Relaxed structures: Na2S

Hydrostatic pressure was applied to Na2S. The atoms and the lattice relaxed at each pressure.

Na2S (Fm-3m), relaxed in PBE+D3(BJ) (VASP):
{"group": "Fm-3m", "cell": {"a": 6.432}, "sites": [["Na", "8c", 0.25, 0.25, 0.25], ["S", "4a", 0, 0, 0]]}

Na2S (Fm-3m), at 1.5 GPa, relaxed in PBEsol (Quantum ESPRESSO):
{"group": "Fm-3m", "cell": {"a": 6.411}, "sites": [["Na", "8c", 0.25, 0.25, 0.25], ["S", "4a", 0, 0, 0]]}

Na2S (Fm-3m), at 1.5 GPa, relaxed in PBE+D3(BJ) (VASP):
{"group": "Fm-3m", "cell": {"a": 6.342}, "sites": [["Na", "8c", 0.25, 0.25, 0.25], ["S", "4a", 0, 0, 0]]}

Na2S (Fm-3m), at 1.5 GPa, relaxed in PBE (CP2K):
{"group": "Fm-3m", "cell": {"a": 6.472}, "sites": [["Na", "8c", 0.25, 0.25, 0.25], ["S", "4a", 0, 0, 0]]}

Na2S (Fm-3m), at 3 GPa, relaxed in PBEsol (Quantum ESPRESSO):
{"group": "Fm-3m", "cell": {"a": 6.328}, "sites": [["Na", "8c", 0.25, 0.25, 0.25], ["S", "4a", 0, 0, 0]]}

Na2S (Fm-3m), at 3 GPa, relaxed in PBE+D3(BJ) (VASP):
{"group": "Fm-3m", "cell": {"a": 6.267}, "sites": [["Na", "8c", 0.25, 0.25, 0.25], ["S", "4a", 0, 0, 0]]}

Na2S (Fm-3m), at 3 GPa, relaxed in PBE (CP2K):
{"group": "Fm-3m", "cell": {"a": 6.385}, "sites": [["Na", "8c", 0.25, 0.25, 0.25], ["S", "4a", 0, 0, 0]]}

Na2S (Fm-3m), at 6 GPa, relaxed in PBEsol (Quantum ESPRESSO):
{"group": "Fm-3m", "cell": {"a": 6.197}, "sites": [["Na", "8c", 0.25, 0.25, 0.25], ["S", "4a", 0, 0, 0]]}

Na2S (Fm-3m), at 6 GPa, relaxed in PBE+D3(BJ) (VASP):
{"group": "Fm-3m", "cell": {"a": 6.145}, "sites": [["Na", "8c", 0.25, 0.25, 0.25], ["S", "4a", 0, 0, 0]]}

Na2S (Fm-3m), at 6 GPa, relaxed in PBE (CP2K):
{"group": "Fm-3m", "cell": {"a": 6.247}, "sites": [["Na", "8c", 0.25, 0.25, 0.25], ["S", "4a", 0, 0, 0]]}
